Computed properties of Sc4Ti3O12 (R-3)

This crystal was modelled from La4Ti3O12 (R-3) by replacing La by Sc.

The geometry is from PBE (420 eV cutoff) under symmetry constraints. Single-point runs followed with the hybrid HSE06. Values from the machine-learned potential SevenNet-l3i5 follow a separate relaxation.

Computing times, on virtual CPUs of a shared Intel Xeon (Granite Rapids) server
Method | k-points | One run
PBE | 4×4×4 | 52 s on 1 CPU
r2SCAN+D3(BJ) | 4×4×4 | 73 s on 1 CPU
HSE06 | 3×3×3 | 3.1 min on 2 CPUs
SevenNet-l3i5 | n/a | 1.4 s on 1 CPU
One run is the wall time to compute the 19-atom cell from scratch, at fixed geometry with those k-points, plus any analysis of its bands, orbitals and charges, which differs between methods.

Band gap (eV): PBE gives 2.65, HSE06 gives 4.19
Formation energy (eV/atom): PBE gives −3.234, SevenNet-l3i5 gives −3.243
Volume per atom (Å³): PBE gives 10.89, SevenNet-l3i5 gives 10.95
Bulk modulus (GPa): PBE gives 182, SevenNet-l3i5 gives 177
Harmonic-mean hole mass (m_e): PBE gives 1.01
Shear modulus (GPa): PBE gives 98, SevenNet-l3i5 gives 89

In PBE the gap is nearly direct; the valence edge is mainly O p; the conduction edge is mainly Ti d.

At 0 K, PBE finds no imaginary vibration at the zone centre.

The crystal is trigonal (R-3). Its primitive cell in POSCAR format:
Sc4Ti3O12
1.0
-5.2172 0 0
-2.6086 4.5183 0
2.6086 -1.5061 -8.781
O Ti Sc
12 3 4
Direct
0.4943 0.2422 0.6295
0.893 0.4943 0.6295
0.2422 0.893 0.6295
0.5057 0.7578 0.3705
0.107 0.5057 0.3705
0.7578 0.107 0.3705
0.3315 0.0882 0.1266
0.9118 0.2931 0.8734
0.2931 0.6685 0.8734
0.6685 0.9118 0.8734
0.0882 0.7069 0.1266
0.7069 0.3315 0.1266
0 0 0
0.5819 0.5819 0.7457
0.4181 0.4181 0.2543
0.8498 0.8498 0.5494
0.1502 0.1502 0.4506
0.7315 0.7315 0.1945
0.2685 0.2685 0.8055

Sc has 6 O at 2.06 to 2.22 Å; Ti has 6 O at 1.97 to 1.99 Å.